Relaxed structures: Mo2WPt6Cu3

In Mo2WPt6Cu3, a fraction x of the Cu atoms was replaced by Ni. Every composition used one cell of 12 atoms with 3 of these sites, and the atoms and the lattice relaxed.

Mo2WPt6Cu3 (Cmmm), relaxed in r2SCAN+rVV10:
{"group": "Cmmm", "cell": {"a": 3.902, "b": 11.685, "c": 7.451}, "sites": [["Cu", "2d", 0, 0, 0.5], ["Cu", "4j", 0, 0.3337, 0.5], ["Mo", "4i", 0, 0.3324, 0], ["Pt", "4l", 0, 0.5, 0.2566], ["Pt", "8n", 0, 0.1665, 0.2579], ["W", "2a", 0, 0, 0]]}

Mo2WPt6Cu3 (Cmmm), relaxed in HSE06:
{"group": "Cmmm", "cell": {"a": 3.911, "b": 11.705, "c": 7.481}, "sites": [["Cu", "2d", 0, 0, 0.5], ["Cu", "4j", 0, 0.3338, 0.5], ["Mo", "4i", 0, 0.3317, 0], ["Pt", "4l", 0, 0.5, 0.2527], ["Pt", "8n", 0, 0.1665, 0.254], ["W", "2a", 0, 0, 0]]}

Mo2WPt6Cu2Ni (Amm2), relaxed in PBEsol:
{"group": "Amm2", "cell": {"a": 7.464, "b": 3.878, "c": 11.63}, "sites": [["Cu", "2b", 0.5, 0, 0.3339], ["Cu", "2b", 0.5, 0, 0.666], ["Mo", "2a", 0, 0, 0.334], ["Mo", "2a", 0, 0, 0.999], ["Ni", "2b", 0.5, 0, 0.0004], ["Pt", "4c", 0.2564, 0, 0.1653], ["Pt", "4c", 0.2575, 0, 0.8345], ["Pt", "4c", 0.2579, 0, 0.5002], ["W", "2a", 0, 0, 0.6669]]}

Mo2WPt6Cu2Ni (Amm2), relaxed in r2SCAN+rVV10:
{"group": "Amm2", "cell": {"a": 7.472, "b": 3.883, "c": 11.648}, "sites": [["Cu", "2b", 0.5, 0, 0.3336], ["Cu", "2b", 0.5, 0, 0.6663], ["Mo", "2a", 0, 0, 0.3338], ["Mo", "2a", 0, 0, 0.9991], ["Ni", "2b", 0.5, 0, 0.0004], ["Pt", "4c", 0.2575, 0, 0.1652], ["Pt", "4c", 0.2586, 0, 0.8345], ["Pt", "4c", 0.2592, 0, 0.5002], ["W", "2a", 0, 0, 0.6669]]}

Mo2WPt6Cu2Ni (Amm2), relaxed in HSE06:
{"group": "Amm2", "cell": {"a": 7.487, "b": 3.889, "c": 11.667}, "sites": [["Cu", "2b", 0.5, 0, 0.3332], ["Cu", "2b", 0.5, 0, 0.6666], ["Mo", "2a", 0, 0, 0.3352], ["Mo", "2a", 0, 0, 0.9981], ["Ni", "2b", 0.5, 0, 0.0005], ["Pt", "4c", 0.2541, 0, 0.1649], ["Pt", "4c", 0.2554, 0, 0.8348], ["Pt", "4c", 0.2569, 0, 0.5002], ["W", "2a", 0, 0, 0.6666]]}

Mo2WPt6CuNi2 (Cmmm), relaxed in PBEsol:
{"group": "Cmmm", "cell": {"a": 3.856, "b": 11.57, "c": 7.509}, "sites": [["Cu", "2d", 0, 0, 0.5], ["Mo", "4i", 0, 0.3327, 0], ["Ni", "4j", 0, 0.3309, 0.5], ["Pt", "4l", 0, 0.5, 0.257], ["Pt", "8n", 0, 0.1675, 0.2583], ["W", "2a", 0, 0, 0]]}

Mo2WPt6CuNi2 (Cmmm), relaxed in r2SCAN+rVV10:
{"group": "Cmmm", "cell": {"a": 3.859, "b": 11.582, "c": 7.525}, "sites": [["Cu", "2d", 0, 0, 0.5], ["Mo", "4i", 0, 0.3329, 0], ["Ni", "4j", 0, 0.3311, 0.5], ["Pt", "4l", 0, 0.5, 0.2582], ["Pt", "8n", 0, 0.1675, 0.2594], ["W", "2a", 0, 0, 0]]}

Mo2WPt6CuNi2 (Cmmm), relaxed in HSE06:
{"group": "Cmmm", "cell": {"a": 3.865, "b": 11.597, "c": 7.522}, "sites": [["Cu", "2d", 0, 0, 0.5], ["Mo", "4i", 0, 0.3317, 0], ["Ni", "4j", 0, 0.3329, 0.5], ["Pt", "4l", 0, 0.5, 0.2552], ["Pt", "8n", 0, 0.1677, 0.2578], ["W", "2a", 0, 0, 0]]}

Mo2WPt6Ni3 (Cmmm), relaxed in PBEsol:
{"group": "Cmmm", "cell": {"a": 3.836, "b": 11.507, "c": 7.547}, "sites": [["Mo", "4i", 0, 0.3326, 0], ["Ni", "2d", 0, 0, 0.5], ["Ni", "4j", 0, 0.3337, 0.5], ["Pt", "4l", 0, 0.5, 0.2579], ["Pt", "8n", 0, 0.1665, 0.2589], ["W", "2a", 0, 0, 0]]}

Mo2WPt6Ni3 (Cmmm), relaxed in r2SCAN+rVV10:
{"group": "Cmmm", "cell": {"a": 3.838, "b": 11.515, "c": 7.569}, "sites": [["Mo", "4i", 0, 0.3327, 0], ["Ni", "2d", 0, 0, 0.5], ["Ni", "4j", 0, 0.3337, 0.5], ["Pt", "4l", 0, 0.5, 0.2588], ["Pt", "8n", 0, 0.1665, 0.2598], ["W", "2a", 0, 0, 0]]}

Mo2WPt6Ni3 (Cmmm), relaxed in HSE06:
{"group": "Cmmm", "cell": {"a": 3.832, "b": 11.497, "c": 7.6}, "sites": [["Mo", "4i", 0, 0.3321, 0], ["Ni", "2d", 0, 0, 0.5], ["Ni", "4j", 0, 0.3338, 0.5], ["Pt", "4l", 0, 0.5, 0.2564], ["Pt", "8n", 0, 0.1665, 0.2577], ["W", "2a", 0, 0, 0]]}
